Relaxed structures: AuZn

In AuZn, every Au atom was replaced by Cu or Y. Each began in the structure of AuZn, and the atoms and the lattice relaxed within its symmetry.

AuZn (Pm-3m), relaxed in revPBE (Quantum ESPRESSO):
{"group": "Pm-3m", "cell": {"a": 3.209}, "sites": [["Au", "1a", 0, 0, 0], ["Zn", "1b", 0.5, 0.5, 0.5]]}

CuZn (Pm-3m), unstable to distortion according to a learned potential, relaxed in revPBE (Quantum ESPRESSO):
{"group": "Pm-3m", "cell": {"a": 2.99}, "sites": [["Cu", "1a", 0, 0, 0], ["Zn", "1b", 0.5, 0.5, 0.5]]}

CuZn (Pm-3m), held on the lattice of AuZn, relaxed in revPBE (Quantum ESPRESSO):
{"group": "Pm-3m", "cell": {"a": 3.209}, "sites": [["Cu", "1a", 0, 0, 0], ["Zn", "1b", 0.5, 0.5, 0.5]]}
